Relaxed structures: In4GaAs5

A uniaxial stress strained In4GaAs5 along [100]. Positive strain is tensile. Indices refer to the conventional cell of the ordered crystal (Imm2). On the cubic axes of the simpler crystal in which Ga and In aren't told apart, [100] is of the type <110>. The atoms and the rest of the lattice relaxed, so that the only stress is the imposed one.

In4GaAs5 (Imm2), relaxed in vdW-DF2 (VASP):
{"group": "Imm2", "cell": {"a": 4.45, "b": 22.241, "c": 6.284}, "sites": [["As", "2b", 0, 0.5, 0.7222], ["As", "4d", 0, 0.0944, 0.7573], ["As", "4d", 0, 0.3001, 0.7573], ["Ga", "2a", 0, 0, 0.9956], ["In", "4d", 0, 0.1975, 0.0027], ["In", "4d", 0, 0.4034, 0.9989]]}

In4GaAs5 (Imm2), -1% uniaxial strain along [100], relaxed in r2SCAN (our DFT code):
{"group": "Imm2", "cell": {"a": 4.213, "b": 21.299, "c": 6.05}, "sites": [["As", "2b", 0, 0.5, 0.2787], ["As", "4d", 0, 0.0939, 0.2413], ["As", "4d", 0, 0.3002, 0.2413], ["Ga", "2a", 0, 0, 0.0042], ["In", "4d", 0, 0.1973, 0.9989], ["In", "4d", 0, 0.4036, 0.002]]}

In4GaAs5 (Imm2), -1% uniaxial strain along [100], relaxed in PBEsol (our DFT code):
{"group": "Imm2", "cell": {"a": 4.201, "b": 21.233, "c": 6.03}, "sites": [["As", "2b", 0, 0.5, 0.7216], ["As", "4d", 0, 0.094, 0.7585], ["As", "4d", 0, 0.3002, 0.7587], ["Ga", "2a", 0, 0, 0.9965], ["In", "4d", 0, 0.1973, 0.0008], ["In", "4d", 0, 0.4036, 0.9979]]}

In4GaAs5 (Imm2), -2% uniaxial strain along [100], relaxed in r2SCAN (our DFT code):
{"group": "Imm2", "cell": {"a": 4.17, "b": 21.304, "c": 6.079}, "sites": [["As", "2b", 0, 0.5, 0.2779], ["As", "4d", 0, 0.0939, 0.2405], ["As", "4d", 0, 0.3002, 0.2405], ["Ga", "2a", 0, 0, 0.0045], ["In", "4d", 0, 0.1973, 0], ["In", "4d", 0, 0.4036, 0.0029]]}

In4GaAs5 (Imm2), -2% uniaxial strain along [100], relaxed in PBEsol (our DFT code):
{"group": "Imm2", "cell": {"a": 4.158, "b": 21.238, "c": 6.06}, "sites": [["As", "2b", 0, 0.5, 0.7225], ["As", "4d", 0, 0.0939, 0.7594], ["As", "4d", 0, 0.3001, 0.7595], ["Ga", "2a", 0, 0, 0.9961], ["In", "4d", 0, 0.1972, 0.9998], ["In", "4d", 0, 0.4036, 0.9971]]}

In4GaAs5 (Imm2), -3% uniaxial strain along [100], relaxed in r2SCAN (our DFT code):
{"group": "Imm2", "cell": {"a": 4.128, "b": 21.309, "c": 6.109}, "sites": [["As", "2b", 0, 0.5, 0.2771], ["As", "4d", 0, 0.0938, 0.2397], ["As", "4d", 0, 0.3001, 0.2397], ["Ga", "2a", 0, 0, 0.0048], ["In", "4d", 0, 0.1972, 0.001], ["In", "4d", 0, 0.4036, 0.0037]]}

In4GaAs5 (Imm2), -3% uniaxial strain along [100], relaxed in PBEsol (our DFT code):
{"group": "Imm2", "cell": {"a": 4.116, "b": 21.246, "c": 6.09}, "sites": [["As", "2b", 0, 0.5, 0.2766], ["As", "4d", 0, 0.0939, 0.2398], ["As", "4d", 0, 0.3001, 0.2397], ["Ga", "2a", 0, 0, 0.0043], ["In", "4d", 0, 0.1972, 0.0013], ["In", "4d", 0, 0.4035, 0.0038]]}

In4GaAs5 (Imm2), -3% uniaxial strain along [100], relaxed in vdW-DF2 (VASP):
{"group": "Imm2", "cell": {"a": 4.317, "b": 22.249, "c": 6.37}, "sites": [["As", "2b", 0, 0.5, 0.7242], ["As", "4d", 0, 0.0942, 0.7594], ["As", "4d", 0, 0.3001, 0.7593], ["Ga", "2a", 0, 0, 0.9949], ["In", "4d", 0, 0.1974, 0], ["In", "4d", 0, 0.4034, 0.9968]]}

In4GaAs5 (Imm2), -3% uniaxial strain along [100], other dimensions held, relaxed in r2SCAN (our DFT code):
{"group": "Imm2", "cell": {"a": 4.128, "b": 21.296, "c": 6.019}, "sites": [["As", "2b", 0, 0.5, 0.2774], ["As", "4d", 0, 0.0938, 0.2396], ["As", "4d", 0, 0.3001, 0.2393], ["Ga", "2a", 0, 0, 0.0046], ["In", "4d", 0, 0.1971, 0.0012], ["In", "4d", 0, 0.4036, 0.0039]]}

In4GaAs5 (Imm2), -3% uniaxial strain along [100], other dimensions held, relaxed in PBEsol (our DFT code):
{"group": "Imm2", "cell": {"a": 4.116, "b": 21.228, "c": 5.999}, "sites": [["As", "2b", 0, 0.5, 0.723], ["As", "4d", 0, 0.0938, 0.7603], ["As", "4d", 0, 0.3001, 0.7607], ["Ga", "2a", 0, 0, 0.9959], ["In", "4d", 0, 0.1971, 0.9985], ["In", "4d", 0, 0.4035, 0.996]]}
